Relaxed structures: Co2Cu3

Biaxial strain was applied to Co2Cu3 in the (0001) plane. Positive strain is tensile. Indices refer to the conventional cell of the ordered crystal (R-3m). On the cubic axes of the simpler crystal in which Co and Cu aren't told apart, (0001) is of the type {111}. The atoms and the rest of the lattice relaxed, so that the only stress is the imposed one.

Co2Cu3 (R-3m), spin-polarized, relaxed in PBEsol (VASP):
{"group": "R-3m", "cell": {"a": 2.47, "c": 31.077}, "sites": [["Co", "6c", 0, 0, 0.1001], ["Cu", "3b", 0, 0, 0.5], ["Cu", "6c", 0, 0, 0.2996]]}

Co2Cu3 (R-3m), -3% biaxial strain in the (0001) plane, spin-polarized, relaxed in PBEsol (VASP):
{"group": "R-3m", "cell": {"a": 2.396, "c": 31.675}, "sites": [["Co", "6c", 0, 0, 0.1001], ["Cu", "3b", 0, 0, 0.5], ["Cu", "6c", 0, 0, 0.2996]]}

Co2Cu3 (R-3m), -1.5% biaxial strain in the (0001) plane, spin-polarized, relaxed in PBEsol (VASP):
{"group": "R-3m", "cell": {"a": 2.433, "c": 31.377}, "sites": [["Co", "6c", 0, 0, 0.1001], ["Cu", "3b", 0, 0, 0.5], ["Cu", "6c", 0, 0, 0.2996]]}

Co2Cu3 (R-3m), +1.5% biaxial strain in the (0001) plane, spin-polarized, relaxed in PBEsol (VASP):
{"group": "R-3m", "cell": {"a": 2.507, "c": 30.784}, "sites": [["Co", "6c", 0, 0, 0.1001], ["Cu", "3b", 0, 0, 0.5], ["Cu", "6c", 0, 0, 0.2996]]}

Co2Cu3 (R-3m), +3% biaxial strain in the (0001) plane, spin-polarized, relaxed in PBEsol (VASP):
{"group": "R-3m", "cell": {"a": 2.544, "c": 30.492}, "sites": [["Co", "6c", 0, 0, 0.1], ["Cu", "3b", 0, 0, 0.5], ["Cu", "6c", 0, 0, 0.2996]]}

Co2Cu3 (R-3m), +3% biaxial strain in the (0001) plane, other dimensions held, spin-polarized, relaxed in PBEsol (VASP):
{"group": "R-3m", "cell": {"a": 2.544, "c": 31.077}, "sites": [["Co", "6c", 0, 0, 0.1001], ["Cu", "3b", 0, 0, 0.5], ["Cu", "6c", 0, 0, 0.2996]]}
